Crystal record: TiCu2Ir (Fm-3m)

This crystal was derived from TiCu2Al (Fm-3m) by replacing Al by Ir.

r2SCAN: meta-GGA DFT (our DFT code), gave the structure
HSE06: hybrid DFT (our DFT code), relaxed for itself

Computing times, on virtual CPUs of a shared AMD EPYC server
Method | k-points | One run
r2SCAN (our DFT code) | 10×10×10 | 20 s on 1 CPU
r2SCAN-L (VASP) | 10×10×10 | not given
SCAN (GPAW) | 10×10×10 | not given
HSE06 (our DFT code) | 8×8×8 | 46 s on 2 CPUs
PBEsol+DMFT (w2dynamics) | 18×18×18 | not given
One run is the wall time to compute the 4-atom cell from scratch, at fixed geometry with those k-points, plus any analysis of its bands, orbitals and charges, which differs between methods. DMFT's k-points and times are for primitive cells, which can have fewer atoms, and one run covers its bands and all the iterations of its loop.

A machine-learned potential finds that this structure, once disturbed, distorts and gains at least 224 meV per atom. The plasma energy is the unscreened one, from the bands' slopes on the Fermi surface, which was sampled on a fine grid of its own, and not on the k-mesh. It is not the plasmon's energy, which is shifted by transitions between bands. Among metals that have been measured, Drude fits to optical data mostly come within 10% of such values for simple and noble metals. They are up to about 40% lower for transition metals and their compounds, and lower still for strongly correlated ones. Spin-orbit coupling can matter with Ir: in tests on metals with 5d elements, it lowered the plasma energy by 5% typically and 17% at most. The product ρλ of resistivity and mean free path follows from the Fermi surface alone, which was sampled on a fine grid of its own, and not on the k-mesh. It assumes one mean free path λ for all electrons, and gives neither ρ nor λ by itself. The smaller it is, the less resistivity a thin film's or wire's surfaces add. As a guide to real films it is rough: among metals that have been measured, fits to resistivity against thickness match it for some, and are larger for most, at times tenfold. Spin-orbit coupling can matter with Ir: in tests on W and Pt, it raised ρλ by 10 to 25%. HSE06 tends to make a metal's bands too wide and its moments too large, so a GGA is often nearer to measurement.

The crystal is cubic, Fm-3m (No. 225), with a = 5.955 Å. Its sites are Ir 4b (0, 0, 1/2); Ti 4a (0, 0, 0); Cu 8c (1/4, 1/4, 1/4).

Formation energy (eV/atom): r2SCAN gives −0.170, HSE06 gives −0.107
Volume per atom (Å³): r2SCAN gives 13.20, HSE06 gives 13.27
Drude plasma energy (mean over directions), in eV: r2SCAN gives 4.76
Resistivity times mean free path, ρλ (mean over directions), in 10⁻¹⁶ Ω m²: r2SCAN gives 7.1

It has no band gap in r2SCAN, and the states at the Fermi level are mainly Ti d and Ir d. It has none in HSE06 either. Dynamical mean-field theory (PBEsol+DMFT in w2dynamics; U = 3.7 eV and J = 0.57 eV on Ti d) describes the paramagnet at 600 K. Such results depend on U and J. The paramagnet is a Fermi liquid. It has a mass enhancement of 1.1 and no large unscreened d moment.

At 0 K, PBEsol in our DFT code finds it unstable against strain, though local-orbital LDA in the program SIESTA finds no imaginary vibration at the zone centre.